Relaxed structures: LuSc3C3

In LuSc3C3, every Sc atom was replaced by Ti, Ga or Y. Each began in the structure of LuSc3C3, and the atoms and the lattice relaxed within its symmetry.

LuSc3C3 (Cc), relaxed in r2SCAN:
{"group": "Cc", "cell": {"a": 7.306, "b": 10.301, "c": 6.344, "beta": 125.14}, "sites": [["C", "4a", 0.2576, 0.1269, 0.2549], ["C", "4a", 0.3073, 0.4368, 0.1243], ["C", "4a", 0.4344, 0.189, 0.8708], ["Lu", "4a", 0.0518, 0.0534, 0.5018], ["Sc", "4a", 0.0008, 0.4982, 0.5928], ["Sc", "4a", 0.1555, 0.2518, 0.9119], ["Sc", "4a", 0.2924, 0.2984, 0.4935]]}

LuTi3C3 (Cc), relaxed in PBEsol:
{"group": "Cc", "cell": {"a": 7.603, "b": 9.508, "c": 6.062, "beta": 127.76}, "sites": [["C", "4a", 0.0212, 0.2502, 0.0245], ["C", "4a", 0.1689, 0.142, 0.7222], ["C", "4a", 0.2673, 0.4913, 0.5039], ["Lu", "4a", 0.4872, 0.0062, 0.5286], ["Ti", "4a", 0.0093, 0.0231, 0.9438], ["Ti", "4a", 0.2335, 0.2692, 0.4732], ["Ti", "4a", 0.3126, 0.2815, 0.0537]]}

LuGa3C3 (Cc), relaxed in PBEsol:
{"group": "Cc", "cell": {"a": 8.472, "b": 9.147, "c": 6.152, "beta": 130.42}, "sites": [["C", "4a", 0.2251, 0.0427, 0.8924], ["C", "4a", 0.2688, 0.3984, 0.7917], ["C", "4a", 0.4955, 0.2396, 0.4946], ["Ga", "4a", 0.0139, 0.4862, 0.0633], ["Ga", "4a", 0.0147, 0.0304, 0.9856], ["Ga", "4a", 0.2585, 0.2513, 0.0308], ["Lu", "4a", 0.2235, 0.2123, 0.4917]]}

Y3LuC3 (Cc), relaxed in PBEsol:
{"group": "Cc", "cell": {"a": 7.726, "b": 10.982, "c": 6.652, "beta": 125.38}, "sites": [["C", "4a", 0.237, 0.1234, 0.2462], ["C", "4a", 0.3159, 0.4373, 0.1237], ["C", "4a", 0.4416, 0.1852, 0.8805], ["Lu", "4a", 0.0451, 0.0436, 0.4964], ["Y", "4a", 0.0013, 0.4976, 0.0978], ["Y", "4a", 0.1554, 0.2479, 0.8996], ["Y", "4a", 0.3037, 0.2971, 0.5057]]}

Y3LuC3 (Cc), held on the lattice of LuSc3C3, relaxed in r2SCAN:
{"group": "Cc", "cell": {"a": 7.307, "b": 10.301, "c": 6.344, "beta": 125.15}, "sites": [["C", "4a", 0.0641, 0.1886, 0.1267], ["C", "4a", 0.1809, 0.4395, 0.8705], ["C", "4a", 0.2533, 0.1222, 0.7523], ["Lu", "4a", 0.4434, 0.0563, 0.4997], ["Y", "4a", 0.0006, 0.0001, 0.8834], ["Y", "4a", 0.191, 0.3084, 0.4997], ["Y", "4a", 0.3666, 0.2499, 0.1177]]}

Y3LuC3 (Cc), held on the lattice of LuSc3C3, relaxed in PBEsol:
{"group": "Cc", "cell": {"a": 7.233, "b": 10.21, "c": 6.275, "beta": 125.16}, "sites": [["C", "4a", 0.0644, 0.1885, 0.1269], ["C", "4a", 0.1809, 0.4393, 0.8709], ["C", "4a", 0.2538, 0.122, 0.7519], ["Lu", "4a", 0.4413, 0.0583, 0.4999], ["Y", "4a", 0.1896, 0.3099, 0.5003], ["Y", "4a", 0.3703, 0.2499, 0.121], ["Y", "4a", 0.4998, 0.4998, 0.3792]]}
